Relaxed structures: BiInSe3

Films of BiInSe3 were cut with (001) or (100) faces. Each has the bulk's composition, and bare surfaces. Indices refer to the conventional cell of the ordered crystal (Pnma). The in-plane lattice was held at the bulk's, and all atoms relaxed.

BiInSe3 (Pnma), relaxed in PBEsol:
{"group": "Pnma", "cell": {"a": 9.814, "b": 4.078, "c": 13.483}, "sites": [["Bi", "4c", 0.0207, 0.25, 0.8535], ["In", "4c", 0.1535, 0.25, 0.4551], ["Se", "4c", 0.0015, 0.75, 0.381], ["Se", "4c", 0.1635, 0.25, 0.0315], ["Se", "4c", 0.1962, 0.75, 0.7895]]}

BiInSe3 (Pnma), relaxed in r2SCAN:
{"group": "Pnma", "cell": {"a": 9.898, "b": 4.11, "c": 13.911}, "sites": [["Bi", "4c", 0.025, 0.25, 0.8578], ["In", "4c", 0.1476, 0.25, 0.4542], ["Se", "4c", 0.0024, 0.25, 0.6168], ["Se", "4c", 0.1643, 0.25, 0.0282], ["Se", "4c", 0.1971, 0.75, 0.7953]]}

The (001) surface of BiInSe3 (Pnma), 13.5 Å film, relaxed in HSE06:
20
Lattice="9.902 0 0 0 4.1067 0 0 0 25.4183" pbc="T T F"
Se 1.885 3.08 6.388
Bi 0.241 1.027 7.422
Se 5.175 1.027 7.492
In 3.676 3.08 8.335
Se 8.273 3.08 8.825
Se 1.631 1.027 9.657
In 6.297 1.027 9.902
Se 4.78 3.08 10.763
Bi 9.639 3.08 11.136
Se 7.913 1.027 12.009
Se 2.962 1.027 13.409
Bi 4.688 3.08 14.282
Se 9.731 3.08 14.655
In 1.346 1.027 15.516
Se 6.582 1.027 15.761
Se 3.322 3.08 16.593
In 8.627 3.08 17.083
Se 0.224 1.027 17.926
Bi 5.192 1.027 17.996
Se 6.836 3.08 19.03

The (001) surface of BiInSe3 (Pnma), 13.5 Å film, relaxed in PBEsol:
20
Lattice="9.8144 0 0 0 4.0778 0 0 0 25.4183" pbc="T T F"
Se 1.841 3.058 6.504
Bi 0.211 1.019 7.575
Se 5.049 1.019 7.637
In 3.554 3.058 8.541
Se 8.185 3.058 8.962
Se 1.659 1.019 9.814
In 6.325 1.019 9.97
Se 4.821 3.058 10.917
Bi 9.588 3.058 11.343
Se 7.838 1.019 12.178
Se 2.931 1.019 13.24
Bi 4.681 3.058 14.075
Se 9.728 3.058 14.502
In 1.418 1.019 15.448
Se 6.566 1.019 15.604
Se 3.278 3.058 16.456
In 8.461 3.058 16.877
Se 0.142 1.019 17.781
Bi 5.119 1.019 17.844
Se 6.748 3.058 18.914

The (001) surface of BiInSe3 (Pnma), 13.5 Å film, relaxed in r2SCAN:
20
Lattice="9.8991 0 0 0 4.1098 0 0 0 25.4183" pbc="T T F"
Se 1.872 3.082 6.384
Bi 0.24 1.027 7.431
Se 5.111 1.027 7.528
In 3.615 3.082 8.423
Se 8.264 3.082 8.882
Se 1.665 1.027 9.672
In 6.343 1.027 9.892
Se 4.842 3.082 10.82
Bi 9.637 3.082 11.241
Se 7.907 1.027 12.082
Se 2.957 1.027 13.336
Bi 4.687 3.082 14.177
Se 9.792 3.082 14.598
In 1.394 1.027 15.526
Se 6.615 1.027 15.746
Se 3.314 3.082 16.536
In 8.564 3.082 16.995
Se 0.161 1.027 17.89
Bi 5.189 1.027 17.988
Se 6.822 3.082 19.034

The (100) surface of BiInSe3 (Pnma), 9.8 Å film, relaxed in HSE06:
20
Lattice="4.1067 0 0 0 13.9799 0 0 0 21.7589" pbc="T T F"
Se 1.027 1.737 4.401
Se 3.08 12.537 5.732
Bi 3.08 1.263 6.083
Se 1.027 9.042 6.677
Bi 1.027 11.879 7.617
In 3.08 8.743 8.235
Se 1.027 0.553 8.799
Se 3.08 6.515 9.513
Se 3.08 10.99 9.728
In 3.08 13.63 10.391
In 1.027 6.64 11.368
Se 1.027 4 12.031
Se 1.027 13.505 12.246
Se 3.08 7.543 12.96
In 1.027 1.753 13.524
Bi 3.08 4.889 14.142
Se 3.08 2.052 15.082
Bi 1.027 8.253 15.676
Se 1.027 5.547 16.027
Se 3.08 8.727 17.358

The (100) surface of BiInSe3 (Pnma), 9.8 Å film, relaxed in PBEsol:
20
Lattice="4.0778 0 0 0 13.4831 0 0 0 21.7589" pbc="T T F"
Se 1.019 2.033 4.962
Se 3.058 12.202 5.981
Bi 3.058 1.392 6.61
Se 1.019 8.756 6.609
Bi 1.019 11.439 7.824
In 3.058 8.334 8.161
Se 1.019 0.579 9.115
Se 3.058 6.021 9.281
Se 3.058 10.39 9.89
In 3.058 13.012 10.628
In 1.019 6.271 11.131
Se 1.019 3.648 11.869
Se 1.019 12.763 12.478
Se 3.058 7.321 12.644
In 1.019 1.592 13.598
Bi 3.058 4.697 13.935
Se 3.058 2.014 15.15
Bi 1.019 8.133 15.149
Se 1.019 5.461 15.777
Se 3.058 8.774 16.797

The (100) surface of BiInSe3 (Pnma), 9.8 Å film, relaxed in r2SCAN:
20
Lattice="4.1098 0 0 0 13.9055 0 0 0 21.7589" pbc="T T F"
Se 1.027 1.866 4.558
Se 3.082 12.525 5.794
Bi 3.082 1.332 6.231
Se 1.027 9.002 6.65
Bi 1.027 11.813 7.669
In 3.082 8.664 8.208
Se 1.027 0.547 8.927
Se 3.082 6.379 9.396
Se 3.082 10.859 9.776
In 3.082 13.495 10.499
In 1.027 6.542 11.26
Se 1.027 3.906 11.983
Se 1.027 13.332 12.363
Se 3.082 7.5 12.832
In 1.027 1.711 13.551
Bi 3.082 4.861 14.09
Se 3.082 2.049 15.109
Bi 1.027 8.284 15.528
Se 1.027 5.572 15.965
Se 3.082 8.818 17.201
